Relaxed structures: InBi

In InBi, one In atom in 16 was replaced by Mn, Te or Hf. All runs used one cell of 32 atoms, in which the atoms and the lattice relaxed.

InBi (P4/nmm), relaxed in r2SCAN:
{"group": "P4/nmm", "origin": 2, "cell": {"a": 4.889, "c": 5.263}, "sites": [["Bi", "2c", 0.25, 0.25, 0.3581], ["In", "2a", 0.25, 0.75, 0]]}

InBi (P4/nmm), relaxed in r2SCAN+rVV10:
{"group": "P4/nmm", "origin": 2, "cell": {"a": 4.873, "c": 5.136}, "sites": [["Bi", "2c", 0.25, 0.25, 0.3664], ["In", "2a", 0.25, 0.75, 0]]}

InBi (P4/nmm), relaxed in HSE06:
{"group": "P4/nmm", "origin": 2, "cell": {"a": 4.903, "c": 5.099}, "sites": [["Bi", "2c", 0.25, 0.25, 0.3719], ["In", "2a", 0.25, 0.75, 0]]}

Mn substituting for In in InBi (P4/nmm), 1 in 16, spin-polarized, relaxed in r2SCAN:
{"group": "I-4m2", "cell": {"a": 9.648, "c": 21.646}, "sites": [["Bi", "8i", 0, 0.238, 0.9117], ["Bi", "8i", 0, 0.2499, 0.6622], ["Bi", "8i", 0, 0.2507, 0.1614], ["Bi", "8i", 0, 0.2536, 0.4151], ["In", "2b", 0, 0, 0.5], ["In", "2c", 0, 0.5, 0.25], ["In", "2d", 0, 0.5, 0.75], ["In", "4e", 0, 0, 0.2501], ["In", "4f", 0, 0.5, 0.5063], ["In", "8g", 0.2439, 0.2439, 0], ["In", "8h", 0.2496, 0.2504, 0.25], ["Mn", "2a", 0, 0, 0]]}

Mn substituting for In in InBi (P4/nmm), 1 in 16, spin-polarized, relaxed in PBEsol (doubtful: it relaxed to a cell whose proportions differ from the given one's by over 8%):
{"group": "I-4m2", "cell": {"a": 9.776, "c": 19.349}, "sites": [["Bi", "8i", 0, 0.2321, 0.9011], ["Bi", "8i", 0, 0.249, 0.1487], ["Bi", "8i", 0, 0.2515, 0.6507], ["Bi", "8i", 0, 0.2523, 0.4034], ["In", "2b", 0, 0, 0.5], ["In", "2c", 0, 0.5, 0.25], ["In", "2d", 0, 0.5, 0.75], ["In", "4e", 0, 0, 0.2521], ["In", "4f", 0, 0.5, 0.507], ["In", "8g", 0.2449, 0.2449, 0], ["In", "8h", 0.2494, 0.2506, 0.25], ["Mn", "2a", 0, 0, 0]]}

Mn substituting for In in InBi (P4/nmm), 1 in 16, spin-polarized, relaxed in r2SCAN+rVV10:
{"group": "I-4m2", "cell": {"a": 9.657, "c": 20.823}, "sites": [["Bi", "8i", 0, 0.2387, 0.9088], ["Bi", "8i", 0, 0.25, 0.1585], ["Bi", "8i", 0, 0.2504, 0.6589], ["Bi", "8i", 0, 0.2531, 0.4118], ["In", "2b", 0, 0, 0.5], ["In", "2c", 0, 0.5, 0.25], ["In", "2d", 0, 0.5, 0.75], ["In", "4e", 0, 0, 0.2508], ["In", "4f", 0, 0.5, 0.5059], ["In", "8g", 0.2444, 0.2444, 0], ["In", "8h", 0.2499, 0.2501, 0.25], ["Mn", "2a", 0, 0, 0]]}

Mn substituting for In in InBi (P4/nmm), 1 in 16, spin-polarized, relaxed in HSE06 (doubtful: it relaxed to a cell whose proportions differ from the given one's by over 8%):
{"group": "I-4m2", "cell": {"a": 9.796, "c": 20.195}, "sites": [["Bi", "8i", 0, 0.2422, 0.9051], ["Bi", "8i", 0, 0.2489, 0.1549], ["Bi", "8i", 0, 0.2507, 0.6561], ["Bi", "8i", 0, 0.2525, 0.4082], ["In", "2b", 0, 0, 0.5], ["In", "2c", 0, 0.5, 0.25], ["In", "2d", 0, 0.5, 0.75], ["In", "4e", 0, 0, 0.2511], ["In", "4f", 0, 0.5, 0.5049], ["In", "8g", 0.2449, 0.2449, 0], ["In", "8h", 0.2494, 0.2506, 0.25], ["Mn", "2a", 0, 0, 0]]}

Te substituting for In in InBi (P4/nmm), 1 in 16, relaxed in r2SCAN:
{"group": "I-4m2", "cell": {"a": 9.81, "c": 21.292}, "sites": [["Bi", "8i", 0, 0.2456, 0.4081], ["Bi", "8i", 0, 0.2487, 0.1637], ["Bi", "8i", 0, 0.2545, 0.6602], ["Bi", "8i", 0, 0.26, 0.9163], ["In", "2b", 0, 0, 0.5], ["In", "2c", 0, 0.5, 0.25], ["In", "2d", 0, 0.5, 0.75], ["In", "4e", 0, 0, 0.2514], ["In", "4f", 0, 0.5, 0.01], ["In", "8g", 0.2406, 0.2406, 0.5], ["In", "8h", 0.2476, 0.2524, 0.75], ["Te", "2a", 0, 0, 0]]}

Te substituting for In in InBi (P4/nmm), 1 in 16, relaxed in PBEsol (doubtful: it relaxed to a cell whose proportions differ from the given one's by over 8%):
{"group": "I-4m2", "cell": {"a": 9.859, "c": 19.411}, "sites": [["Bi", "8i", 0, 0.2474, 0.3992], ["Bi", "8i", 0, 0.251, 0.1533], ["Bi", "8i", 0, 0.2537, 0.6505], ["Bi", "8i", 0, 0.2552, 0.9048], ["In", "2b", 0, 0, 0.5], ["In", "2c", 0, 0.5, 0.25], ["In", "2d", 0, 0.5, 0.75], ["In", "4e", 0, 0, 0.25], ["In", "4f", 0, 0.5, 0.0064], ["In", "8g", 0.2425, 0.2425, 0.5], ["In", "8h", 0.2488, 0.2512, 0.75], ["Te", "2a", 0, 0, 0]]}

Te substituting for In in InBi (P4/nmm), 1 in 16, relaxed in r2SCAN+rVV10:
{"group": "I-4m2", "cell": {"a": 9.814, "c": 20.499}, "sites": [["Bi", "8i", 0, 0.2464, 0.4056], ["Bi", "8i", 0, 0.249, 0.1607], ["Bi", "8i", 0, 0.254, 0.6574], ["Bi", "8i", 0, 0.2587, 0.9129], ["In", "2b", 0, 0, 0.5], ["In", "2c", 0, 0.5, 0.25], ["In", "2d", 0, 0.5, 0.75], ["In", "4e", 0, 0, 0.251], ["In", "4f", 0, 0.5, 0.0091], ["In", "8g", 0.2414, 0.2414, 0.5], ["In", "8h", 0.2476, 0.2524, 0.75], ["Te", "2a", 0, 0, 0]]}

Te substituting for In in InBi (P4/nmm), 1 in 16, relaxed in HSE06:
{"group": "I-4m2", "cell": {"a": 9.867, "c": 20.408}, "sites": [["Bi", "8i", 0, 0.2462, 0.4049], ["Bi", "8i", 0, 0.2498, 0.1601], ["Bi", "8i", 0, 0.2543, 0.6562], ["Bi", "8i", 0, 0.2561, 0.9126], ["In", "2b", 0, 0, 0.5], ["In", "2c", 0, 0.5, 0.25], ["In", "2d", 0, 0.5, 0.75], ["In", "4e", 0, 0, 0.2511], ["In", "4f", 0, 0.5, 0.0089], ["In", "8g", 0.2414, 0.2414, 0.5], ["In", "8h", 0.2473, 0.2527, 0.75], ["Te", "2a", 0, 0, 0]]}

Hf substituting for In in InBi (P4/nmm), 1 in 16, relaxed in r2SCAN:
{"group": "I-4m2", "cell": {"a": 9.732, "c": 21.392}, "sites": [["Bi", "8i", 0, 0.2378, 0.9126], ["Bi", "8i", 0, 0.2468, 0.6629], ["Bi", "8i", 0, 0.2501, 0.4124], ["Bi", "8i", 0, 0.2517, 0.1604], ["Hf", "2a", 0, 0, 0], ["In", "2b", 0, 0, 0.5], ["In", "2c", 0, 0.5, 0.25], ["In", "2d", 0, 0.5, 0.75], ["In", "4e", 0, 0, 0.2483], ["In", "4f", 0, 0.5, 0.5013], ["In", "8g", 0.2493, 0.2493, 0], ["In", "8h", 0.2489, 0.2511, 0.25]]}

Hf substituting for In in InBi (P4/nmm), 1 in 16, relaxed in PBEsol (doubtful: it relaxed to a cell whose proportions differ from the given one's by over 8%):
{"group": "I-4m2", "cell": {"a": 9.84, "c": 19.134}, "sites": [["Bi", "8i", 0, 0.2379, 0.9002], ["Bi", "8i", 0, 0.2444, 0.1456], ["Bi", "8i", 0, 0.2494, 0.6514], ["Bi", "8i", 0, 0.2522, 0.4017], ["Hf", "2a", 0, 0, 0], ["In", "2b", 0, 0, 0.5], ["In", "2c", 0, 0.5, 0.25], ["In", "2d", 0, 0.5, 0.75], ["In", "4e", 0, 0, 0.2513], ["In", "4f", 0, 0.5, 0.5038], ["In", "8g", 0.2485, 0.2485, 0], ["In", "8h", 0.2481, 0.2519, 0.25]]}

Hf substituting for In in InBi (P4/nmm), 1 in 16, relaxed in r2SCAN+rVV10:
{"group": "I-4m2", "cell": {"a": 9.72, "c": 20.701}, "sites": [["Bi", "8i", 0, 0.2391, 0.9099], ["Bi", "8i", 0, 0.2474, 0.6601], ["Bi", "8i", 0, 0.2504, 0.4099], ["Bi", "8i", 0, 0.2508, 0.1578], ["Hf", "2a", 0, 0, 0], ["In", "2b", 0, 0, 0.5], ["In", "2c", 0, 0.5, 0.25], ["In", "2d", 0, 0.5, 0.75], ["In", "4e", 0, 0, 0.2489], ["In", "4f", 0, 0.5, 0.5016], ["In", "8g", 0.2493, 0.2493, 0], ["In", "8h", 0.2493, 0.2507, 0.25]]}

Hf substituting for In in InBi (P4/nmm), 1 in 16, relaxed in HSE06:
{"group": "I-4m2", "cell": {"a": 9.787, "c": 20.536}, "sites": [["Bi", "8i", 0, 0.2387, 0.9091], ["Bi", "8i", 0, 0.247, 0.6594], ["Bi", "8i", 0, 0.2498, 0.4085], ["Bi", "8i", 0, 0.2502, 0.1563], ["Hf", "2a", 0, 0, 0], ["In", "2b", 0, 0, 0.5], ["In", "2c", 0, 0.5, 0.25], ["In", "2d", 0, 0.5, 0.75], ["In", "4e", 0, 0, 0.2488], ["In", "4f", 0, 0.5, 0.5008], ["In", "8g", 0.2499, 0.2499, 0], ["In", "8h", 0.2491, 0.2509, 0.25]]}
